Trigonal Ti2SnZrS8 from first principles

Ti2SnZrS8 was built from Ti2SnPtS8 (P3m1; itself made from SnS2 by substitution) by replacing Pt by Zr.

How was it computed?
Structure relaxed by r2SCAN+rVV10 in the program VASP. Also run on that structure: the hybrid HSE06 (VASP). Relaxed separately: rev-vdW-DF2 (VASP).

Computing times, on virtual CPUs of a shared Intel Xeon server
Method | k-points | One run
r2SCAN+rVV10 (VASP) | 9×9×1 | 4.8 min on 2 CPUs
rev-vdW-DF2 (VASP) | 9×9×1 | 2 min on 8 CPUs
SCAN (VASP) | 9×9×1 | 28 min on 1 CPU
HSE06 (VASP) | 4×4×1 | 5.3 min on 8 CPUs
One run is the wall time to compute the 12-atom cell from scratch, at fixed geometry with those k-points, plus any analysis of its bands, orbitals and charges, which differs between methods. Semilocal runs correct the energies, forces and stresses of HSE06 (VASP) for a coarse k-mesh, and a single run's time leaves them out.

The formation energy's elemental references include the S8 molecule. The HSE06 k-mesh is coarse, which can put its gap about 0.05 eV off.

Where are the atoms?
The crystal is trigonal (P3m1). Its primitive cell in extended XYZ format, in Å:
12
Lattice="1.7755 -3.0753 0 1.7755 3.0753 0 0 0 23.2252" pbc="T T T"
S 1.776 1.025 1.267
S 1.776 -1.025 4.2
S 1.776 1.025 7.199
S 1.776 -1.025 10.191
S 1.776 1.025 13.196
S 1.776 -1.025 16.178
S 1.776 1.025 18.877
S 1.776 -1.025 21.793
Ti 0 0 23.143
Ti 0 0 17.527
Sn 0 0 11.694
Zr 0 0 5.7

What does the calculation predict?
Property | r2SCAN+rVV10 | HSE06 | rev-vdW-DF2
Band gap (eV) | 0.54 | 1.07 | 0.21
Formation energy (eV/atom) | −1.375 | n/a | −1.260
Volume per atom (Å³) | 21.14 | n/a | 20.81
Harmonic-mean electron mass (m_e) | 0.915 | 0.802 | n/a
Harmonic-mean hole mass (m_e) | 0.97 | 0.96 | n/a

In r2SCAN+rVV10 the gap is indirect; the valence edge is mainly S p; the conduction edge is mainly Ti d. HLE16 in the program VASP disagrees on the harmonic-mean hole mass, giving 1.67 m_e. The tight-binding model GFN1-xTB has no result, as it failed a test of convergence.